Tetragonal Pt2CoAl from first principles

Pt2CoAl was derived from Pt2CuAl (P4/mmm) by replacing Cu by Co.

How was it computed?
r2SCAN: meta-GGA DFT (our DFT code), gave the structure
HSE06: hybrid DFT (our DFT code), relaxed for itself
PBEsol: plane-wave DFT (our DFT code), relaxed for itself
r2SCAN+SOC: meta-GGA DFT (VASP), at the r2SCAN geometry

Computing times, on virtual CPUs of a shared AMD EPYC server
Method | k-points | One run
r2SCAN (our DFT code) | 10×10×11 | 62 s on 1 CPU
PBEsol (our DFT code) | 10×10×11 | 37 s on 1 CPU
r2SCAN+SOC (VASP) | 10×10×11 | not given
r2SCAN+rVV10 (our DFT code) | 10×10×11 | 1.7 min on 1 CPU
HSE12 (our DFT code) | 8×8×9 | 40 s on 6 CPUs
HSE06 (our DFT code) | 8×8×9 | 40 s on 6 CPUs
One run is the wall time to compute the 4-atom cell from scratch, at fixed geometry with those k-points, plus any analysis of its bands, orbitals and charges, which differs between methods.

r2SCAN tends to overstate a metal's moments. HSE06 tends to make a metal's bands too wide and its moments too large, so a GGA is often nearer to measurement. The density of states is a broadened average over interpolated bands, and can be 20% or more from the value at the Fermi level itself. Bulk Pt2CoAl was computed with parallel spins. At its relaxed geometry under PBEsol, one antiparallel start ends within 15 meV per magnetic atom, so the true order is left open. That test may not hold for r2SCAN, which finds much larger moments.

Where are the atoms?
The crystal is tetragonal (P4/mmm). Its primitive cell in fractional coordinates:
a, b, c = 3.919, 3.919, 3.603 Å; α, β, γ = 90°, 90°, 90°
Al 0.5 0.5 0
Co 0 0 0
Pt 0 0.5 0.5
Pt 0.5 0 0.5

What does the calculation predict?
Formation energy (eV/atom): r2SCAN gives −0.623, HSE06 gives −0.860, PBEsol gives −0.556
Spin moment per atom (μB): r2SCAN gives 0.52, HSE06 gives 0.53, PBEsol gives 0.44, r2SCAN+SOC gives 0.51
Volume per atom (Å³): r2SCAN gives 13.83, HSE06 gives 13.99, PBEsol gives 13.47
Bulk modulus (GPa): HSE06 gives 201, PBEsol gives 225
Density of states at E_F (states/eV per atom): r2SCAN gives 0.46, HSE06 gives 0.31, PBEsol gives 1.07, r2SCAN+SOC gives 0.39
Shear modulus (GPa): HSE06 gives 78, PBEsol gives 101

It has no band gap in r2SCAN. It has none in HSE12 or HSE06 either.

What is known of its stability?
At 0 K, r2SCAN finds no imaginary vibration at the zone centre.